Relaxed structures: LuNbAl4

In LuNbAl4, every Lu atom was replaced by Mg, Ti or Er. Each began in the structure of LuNbAl4, and the atoms and the lattice relaxed within its symmetry.

LuNbAl4 (F-43m), relaxed in PBEsol (our DFT code):
{"group": "F-43m", "cell": {"a": 7.426}, "sites": [["Al", "16e", 0.1247, 0.1247, 0.6247], ["Lu", "4a", 0, 0, 0], ["Nb", "4c", 0.25, 0.25, 0.25]]}

LuNbAl4 (F-43m), relaxed in PBEsol+U (VASP):
{"group": "F-43m", "cell": {"a": 7.429}, "sites": [["Al", "16e", 0.1247, 0.1247, 0.6247], ["Lu", "4a", 0, 0, 0], ["Nb", "4c", 0.25, 0.25, 0.25]]}

LuNbAl4 (F-43m), relaxed in B3PW91 (VASP):
{"group": "F-43m", "cell": {"a": 7.465}, "sites": [["Al", "16e", 0.1246, 0.1246, 0.6246], ["Lu", "4a", 0, 0, 0], ["Nb", "4c", 0.25, 0.25, 0.25]]}

LuNbAl4 (F-43m), relaxed in rev-vdW-DF2 (CP2K):
{"group": "F-43m", "cell": {"a": 7.456}, "sites": [["Al", "16e", 0.1248, 0.1248, 0.6248], ["Lu", "4a", 0, 0, 0], ["Nb", "4c", 0.25, 0.25, 0.25]]}

MgNbAl4 (F-43m), relaxed in TM (VASP):
{"group": "F-43m", "cell": {"a": 7.337}, "sites": [["Al", "16e", 0.1248, 0.1248, 0.6248], ["Mg", "4a", 0, 0, 0], ["Nb", "4c", 0.25, 0.25, 0.25]]}

MgNbAl4 (F-43m), relaxed in r2SCAN (VASP):
{"group": "F-43m", "cell": {"a": 7.359}, "sites": [["Al", "16e", 0.1248, 0.1248, 0.6248], ["Mg", "4a", 0, 0, 0], ["Nb", "4c", 0.25, 0.25, 0.25]]}

MgNbAl4 (F-43m), relaxed in HSE06 (our DFT code):
{"group": "F-43m", "cell": {"a": 7.368}, "sites": [["Al", "16e", 0.1247, 0.1247, 0.6247], ["Mg", "4a", 0, 0, 0], ["Nb", "4c", 0.25, 0.25, 0.25]]}

TiNbAl4 (F-43m), relaxed in PBEsol (our DFT code):
{"group": "F-43m", "cell": {"a": 7.212}, "sites": [["Al", "16e", 0.1252, 0.1252, 0.6252], ["Nb", "4c", 0.25, 0.25, 0.25], ["Ti", "4a", 0, 0, 0]]}

TiNbAl4 (F-43m), relaxed in TM (VASP):
{"group": "F-43m", "cell": {"a": 7.209}, "sites": [["Al", "16e", 0.1253, 0.1253, 0.6253], ["Nb", "4c", 0.25, 0.25, 0.25], ["Ti", "4a", 0, 0, 0]]}

TiNbAl4 (F-43m), relaxed in HSE06 (our DFT code):
{"group": "F-43m", "cell": {"a": 7.221}, "sites": [["Al", "16e", 0.1255, 0.1255, 0.6255], ["Nb", "4c", 0.25, 0.25, 0.25], ["Ti", "4a", 0, 0, 0]]}

TiNbAl4 (F-43m), relaxed in rev-vdW-DF2 (CP2K):
{"group": "F-43m", "cell": {"a": 7.242}, "sites": [["Al", "16e", 0.1253, 0.1253, 0.6253], ["Nb", "4c", 0.25, 0.25, 0.25], ["Ti", "4a", 0, 0, 0]]}

ErNbAl4 (F-43m), spin-polarized, relaxed in PBEsol+U (VASP):
{"group": "F-43m", "cell": {"a": 7.469}, "sites": [["Al", "16e", 0.1246, 0.1246, 0.6246], ["Er", "4a", 0, 0, 0], ["Nb", "4c", 0.25, 0.25, 0.25]]}

ErNbAl4 (F-43m), spin-polarized, relaxed in r2SCAN (VASP):
{"group": "F-43m", "cell": {"a": 7.488}, "sites": [["Al", "16e", 0.1246, 0.1246, 0.6246], ["Er", "4a", 0, 0, 0], ["Nb", "4c", 0.25, 0.25, 0.25]]}

ErNbAl4 (F-43m), spin-polarized, relaxed in B3PW91 (VASP):
{"group": "F-43m", "cell": {"a": 7.498}, "sites": [["Al", "16e", 0.1245, 0.1245, 0.6245], ["Er", "4a", 0, 0, 0], ["Nb", "4c", 0.25, 0.25, 0.25]]}

ErNbAl4 (F-43m), spin-polarized, relaxed in HSE06 (our DFT code):
{"group": "F-43m", "cell": {"a": 7.496}, "sites": [["Al", "16e", 0.1244, 0.1244, 0.6244], ["Er", "4a", 0, 0, 0], ["Nb", "4c", 0.25, 0.25, 0.25]]}

TiNbAl4 (F-43m), held on the lattice of LuNbAl4, relaxed in PBEsol (our DFT code):
{"group": "F-43m", "cell": {"a": 7.426}, "sites": [["Al", "16e", 0.1253, 0.1253, 0.6253], ["Nb", "4c", 0.25, 0.25, 0.25], ["Ti", "4a", 0, 0, 0]]}

TiNbAl4 (F-43m), held on the lattice of LuNbAl4, relaxed in TM (VASP):
{"group": "F-43m", "cell": {"a": 7.422}, "sites": [["Al", "16e", 0.1253, 0.1253, 0.6253], ["Nb", "4c", 0.25, 0.25, 0.25], ["Ti", "4a", 0, 0, 0]]}

TiNbAl4 (F-43m), held on the lattice of LuNbAl4, relaxed in r2SCAN (VASP):
{"group": "F-43m", "cell": {"a": 7.453}, "sites": [["Al", "16e", 0.1253, 0.1253, 0.6253], ["Nb", "4c", 0.25, 0.25, 0.25], ["Ti", "4a", 0, 0, 0]]}

TiNbAl4 (F-43m), held on the lattice of LuNbAl4, relaxed in HSE06 (our DFT code):
{"group": "F-43m", "cell": {"a": 7.465}, "sites": [["Al", "16e", 0.1256, 0.1256, 0.6256], ["Nb", "4c", 0.25, 0.25, 0.25], ["Ti", "4a", 0, 0, 0]]}
